Relaxed structures: Sb2S3

In Sb2S3, one Sb atom in 16 (3-fold site) was replaced by As or Pb. All runs used one cell of 40 atoms, in which the atoms and the lattice relaxed.

Sb2S3 (Pnma), relaxed in HSE06+D3(BJ) (our DFT code):
{"group": "Pnma", "cell": {"a": 11.023, "b": 3.796, "c": 10.969}, "sites": [["S", "4c", 0.0508, 0.75, 0.6237], ["S", "4c", 0.1243, 0.25, 0.061], ["S", "4c", 0.2095, 0.75, 0.3075], ["Sb", "4c", 0.0238, 0.75, 0.1745], ["Sb", "4c", 0.1535, 0.25, 0.4656]]}

Sb2S3 (Pnma), relaxed in LDA (CP2K):
{"group": "Pnma", "cell": {"a": 11.076, "b": 3.828, "c": 10.827}, "sites": [["S", "4c", 0.0512, 0.75, 0.628], ["S", "4c", 0.126, 0.25, 0.0576], ["S", "4c", 0.2127, 0.75, 0.3056], ["Sb", "4c", 0.0199, 0.75, 0.1731], ["Sb", "4c", 0.155, 0.25, 0.4654]]}

As substituting for Sb (3-fold site) in Sb2S3 (Pnma), 1 in 16, relaxed in r2SCAN+D3(BJ) (our DFT code):
40
Lattice="7.6457 0 0 0 -11.457 0.0086 -3.8228 0.0084 -11.1673" pbc="T T T"
Sb 3.823 -10.315 -11.06
S 0 -4.292 -10.857
S 3.823 -4.3 -10.856
S 0 -8.001 -10.198
S 3.823 -8.005 -10.2
Sb -1.912 -3.207 -9.587
Sb 1.912 -3.207 -9.587
S -1.922 -10.921 -9.411
S 1.922 -10.921 -9.411
S -1.911 -5.226 -8.072
S 1.911 -5.226 -8.072
Sb -1.895 -8.934 -7.84
Sb 1.895 -8.934 -7.84
S 0 -2.303 -7.316
S 3.823 -2.322 -7.313
S 0 -10.067 -6.632
S 3.823 -9.992 -6.589
Sb 0 -4.575 -6.335
Sb 3.823 -4.567 -6.311
Sb 1.904 -1.172 -5.555
Sb 5.742 -1.172 -5.555
S -1.793 -7.197 -5.23
S 1.793 -7.197 -5.23
S 1.918 -3.431 -4.569
S 5.728 -3.431 -4.569
As 0 -8.017 -4.025
Sb 3.823 -8.285 -3.887
S 0 -0.511 -3.815
S 3.823 -0.508 -3.805
S 0 -6.249 -2.543
S 3.823 -6.204 -2.518
Sb 0 -2.529 -2.305
Sb 3.823 -2.532 -2.297
S 1.946 -9.142 -1.79
S 5.7 -9.142 -1.79
S 1.908 -1.447 -1.031
S 5.738 -1.447 -1.031
Sb 1.915 -6.903 -0.754
Sb 5.731 -6.903 -0.754
Sb 3.823 -10.233 -0.104

As substituting for Sb (3-fold site) in Sb2S3 (Pnma), 1 in 16, relaxed in rVV10 (our DFT code):
40
Lattice="7.8202 0 0 0 -11.5304 0.0102 -3.9101 0.01 -11.2381" pbc="T T T"
Sb 3.91 -10.409 -11.123
S 0 -4.322 -10.95
S 3.91 -4.332 -10.954
S 3.91 -8.057 -10.222
S 0 -8.05 -10.217
Sb -1.957 -3.201 -9.661
Sb 1.957 -3.201 -9.661
S -1.965 -11.042 -9.449
S 1.965 -11.042 -9.449
S -1.957 -5.306 -8.142
S 1.957 -5.306 -8.142
Sb -1.936 -8.964 -7.883
Sb 1.936 -8.964 -7.883
S 0 -2.306 -7.407
S 3.91 -2.324 -7.398
S 0 -10.116 -6.636
S 3.91 -10.049 -6.606
Sb 0 -4.625 -6.395
Sb 3.91 -4.617 -6.376
Sb 1.946 -1.147 -5.578
Sb 5.874 -1.147 -5.578
S -1.832 -7.229 -5.282
S 1.832 -7.229 -5.282
S 1.959 -3.455 -4.568
S 5.861 -3.455 -4.568
As 0 -8.087 -4.061
Sb 3.91 -8.36 -3.917
S 0 -0.462 -3.825
S 3.91 -0.462 -3.82
S 0 -6.251 -2.562
S 3.91 -6.206 -2.538
Sb 0 -2.566 -2.321
Sb 3.91 -2.572 -2.309
S 1.987 -9.217 -1.827
S 5.833 -9.217 -1.827
S 1.953 -1.452 -1.02
S 5.868 -1.452 -1.02
Sb 1.958 -6.932 -0.763
Sb 5.862 -6.932 -0.763
Sb 3.91 -10.337 -0.066

As substituting for Sb (3-fold site) in Sb2S3 (Pnma), 1 in 16, relaxed in HSE06+D3(BJ) (our DFT code):
40
Lattice="7.5654 0 0 0 -11.0256 0.0093 -3.7827 0.009 -10.939" pbc="T T T"
Sb 3.783 -9.982 -10.857
S 0 -4.132 -10.635
S 3.783 -4.14 -10.637
S 0 -7.693 -9.969
S 3.783 -7.694 -9.966
Sb -1.893 -3.024 -9.384
Sb 1.893 -3.024 -9.384
S -1.896 -10.567 -9.197
S 1.896 -10.567 -9.197
S -1.892 -5.078 -7.93
S 1.892 -5.078 -7.93
Sb -1.875 -8.543 -7.696
Sb 1.875 -8.543 -7.696
S 0 -2.196 -7.182
S 3.783 -2.22 -7.174
S 0 -9.671 -6.477
S 3.783 -9.621 -6.463
Sb 0 -4.46 -6.205
Sb 3.783 -4.459 -6.186
Sb -1.882 -1.056 -5.444
Sb 1.882 -1.056 -5.444
S 1.781 -6.922 -5.119
S 5.784 -6.922 -5.119
S 1.897 -3.31 -4.466
S 5.668 -3.31 -4.466
As 0 -7.769 -3.931
Sb 3.783 -8.034 -3.807
S 0 -0.431 -3.716
S 3.783 -0.434 -3.708
S 0 -5.971 -2.504
S 3.783 -5.931 -2.482
Sb 0 -2.486 -2.278
Sb 3.783 -2.493 -2.263
S 1.912 -8.818 -1.757
S 5.654 -8.818 -1.757
S 1.888 -1.388 -1.014
S 5.678 -1.388 -1.014
Sb 1.897 -6.587 -0.73
Sb 5.669 -6.587 -0.73
Sb 3.783 -9.928 -0.081

As substituting for Sb (3-fold site) in Sb2S3 (Pnma), 1 in 16, relaxed in LDA (CP2K):
40
Lattice="7.6259 0 0 0 -11.0996 0.0087 -3.8129 0.0086 -10.7722" pbc="T T T"
Sb 3.813 -10.049 -10.715
S 0 -4.182 -10.516
S 3.813 -4.194 -10.519
S 0 -7.744 -9.762
S 3.813 -7.748 -9.756
Sb -1.908 -3.004 -9.266
Sb 1.908 -3.004 -9.266
S -1.899 -10.669 -9.029
S 1.899 -10.669 -9.029
S -1.908 -5.147 -7.833
S 1.908 -5.147 -7.833
Sb -1.886 -8.549 -7.558
Sb 1.886 -8.549 -7.558
S 0 -2.209 -7.129
S 3.813 -2.228 -7.114
S 0 -9.705 -6.284
S 3.813 -9.706 -6.332
Sb 0 -4.505 -6.109
Sb 3.813 -4.501 -6.103
Sb -1.897 -1.047 -5.365
Sb 1.897 -1.047 -5.365
S -1.792 -6.941 -5.07
S 1.792 -6.941 -5.07
S 1.91 -3.333 -4.354
S 5.715 -3.333 -4.354
As 0 -7.885 -3.893
Sb 3.813 -8.127 -3.779
S 0 -0.405 -3.636
S 3.813 -0.404 -3.635
S 0 -5.995 -2.495
S 3.813 -5.951 -2.462
Sb 3.813 -2.552 -2.214
Sb 0 -2.546 -2.234
S 1.9 -8.886 -1.784
S 5.726 -8.886 -1.784
S 1.903 -1.378 -0.96
S 5.723 -1.378 -0.96
Sb 1.905 -6.625 -0.727
Sb 5.721 -6.625 -0.727
Sb 3.813 -10.023 -0.04

Pb substituting for Sb (3-fold site) in Sb2S3 (Pnma), 1 in 16, relaxed in r2SCAN+D3(BJ) (our DFT code):
40
Lattice="7.6314 0 0 0 -11.4502 -0.0385 -3.8157 -0.0377 -11.2574" pbc="T T T"
Sb 0 -10.293 -11.185
Sb 3.816 -10.285 -11.237
S 0 -4.293 -10.93
S 3.816 -4.274 -10.931
S 0 -8.061 -10.17
S 3.816 -8.029 -10.237
Sb -1.906 -3.2 -9.658
Sb 1.906 -3.2 -9.658
S -1.93 -10.975 -9.465
S 1.93 -10.975 -9.465
S -1.909 -5.219 -8.158
S 1.909 -5.219 -8.158
Sb -1.909 -8.917 -8.002
Sb 1.909 -8.917 -8.002
S 0 -2.328 -7.366
S 3.816 -2.32 -7.378
S 0 -10.072 -6.777
S 3.816 -10.038 -6.711
Sb 0 -4.581 -6.358
Sb 3.816 -4.62 -6.41
Sb 1.918 -1.208 -5.625
Sb 5.713 -1.208 -5.625
S 1.966 -7.146 -5.429
S 5.665 -7.146 -5.429
S 1.902 -3.461 -4.62
S 5.729 -3.461 -4.62
Sb 3.816 -8.207 -4.247
Pb 0 -8.597 -4.106
S 0 -0.544 -3.868
S 3.816 -0.539 -3.867
S 3.816 -6.234 -2.579
S 0 -6.234 -2.503
Sb 0 -2.541 -2.307
Sb 3.816 -2.525 -2.314
S 1.927 -9.178 -1.715
S 5.704 -9.178 -1.715
S 1.909 -1.422 -1.066
S 5.723 -1.422 -1.066
Sb 1.881 -6.87 -0.86
Sb 5.751 -6.87 -0.86

Pb substituting for Sb (3-fold site) in Sb2S3 (Pnma), 1 in 16, relaxed in rVV10 (our DFT code):
40
Lattice="7.8512 0 0 0 -11.5487 -0.0189 -3.9256 -0.0188 -11.2467" pbc="T T T"
Sb 0 -10.383 -11.173
Sb 3.926 -10.376 -11.211
S 0 -4.315 -10.939
S 3.926 -4.299 -10.931
S 3.926 -8.078 -10.171
S 0 -8.102 -10.125
Sb -1.96 -3.186 -9.647
Sb 1.96 -3.186 -9.647
S -1.984 -11.096 -9.446
S 1.984 -11.096 -9.446
S -1.961 -5.297 -8.154
S 1.961 -5.297 -8.154
Sb -1.963 -8.962 -7.972
Sb 1.963 -8.962 -7.972
S 0 -2.33 -7.385
S 3.926 -2.318 -7.396
S 0 -10.175 -6.753
S 3.926 -10.127 -6.668
Sb 3.926 -4.668 -6.398
Sb 0 -4.637 -6.368
Sb 1.975 -1.183 -5.58
Sb 5.877 -1.183 -5.58
S 2.034 -7.201 -5.438
S 5.817 -7.201 -5.438
S 1.958 -3.483 -4.556
S 5.893 -3.483 -4.556
Sb 3.926 -8.316 -4.246
Pb 0 -8.684 -4.093
S 0 -0.497 -3.828
S 3.926 -0.486 -3.826
S 3.926 -6.229 -2.584
S 0 -6.215 -2.525
Sb 0 -2.604 -2.278
Sb 3.926 -2.581 -2.291
S 1.981 -9.241 -1.749
S 5.87 -9.241 -1.749
S 1.963 -1.441 -1.023
S 5.888 -1.441 -1.023
Sb 1.938 -6.89 -0.868
Sb 5.913 -6.89 -0.868

Pb substituting for Sb (3-fold site) in Sb2S3 (Pnma), 1 in 16, relaxed in LDA (CP2K):
40
Lattice="7.6531 0 0 0 -11.1105 -0.012 -3.8266 -0.0121 -10.7999" pbc="T T T"
Sb 0 -10.045 -10.765
Sb 3.827 -10.036 -10.794
S 0 -4.174 -10.521
S 3.827 -4.162 -10.513
S 3.827 -7.757 -9.757
S 0 -7.771 -9.732
Sb -1.912 -2.99 -9.263
Sb 1.912 -2.99 -9.263
S -1.93 -10.709 -9.053
S 1.93 -10.709 -9.053
S -1.911 -5.137 -7.855
S 1.911 -5.137 -7.855
Sb -1.913 -8.555 -7.645
Sb 1.913 -8.555 -7.645
S 0 -2.223 -7.119
S 3.827 -2.212 -7.133
S 0 -9.804 -6.456
S 3.827 -9.757 -6.377
Sb 0 -4.508 -6.107
Sb 3.827 -4.533 -6.122
Sb 1.92 -1.074 -5.362
Sb 5.733 -1.074 -5.362
S 1.977 -6.913 -5.22
S 5.676 -6.913 -5.22
S 1.91 -3.358 -4.345
S 5.743 -3.358 -4.345
Sb 3.827 -8.076 -4.024
Pb 0 -8.307 -3.927
S 0 -0.436 -3.638
S 3.827 -0.421 -3.638
S 3.827 -5.952 -2.495
S 0 -5.935 -2.462
Sb 0 -2.593 -2.191
Sb 3.827 -2.56 -2.198
S 1.93 -8.901 -1.717
S 5.723 -8.901 -1.717
S 1.912 -1.375 -0.961
S 5.741 -1.375 -0.961
Sb 1.896 -6.589 -0.791
Sb 5.758 -6.589 -0.791
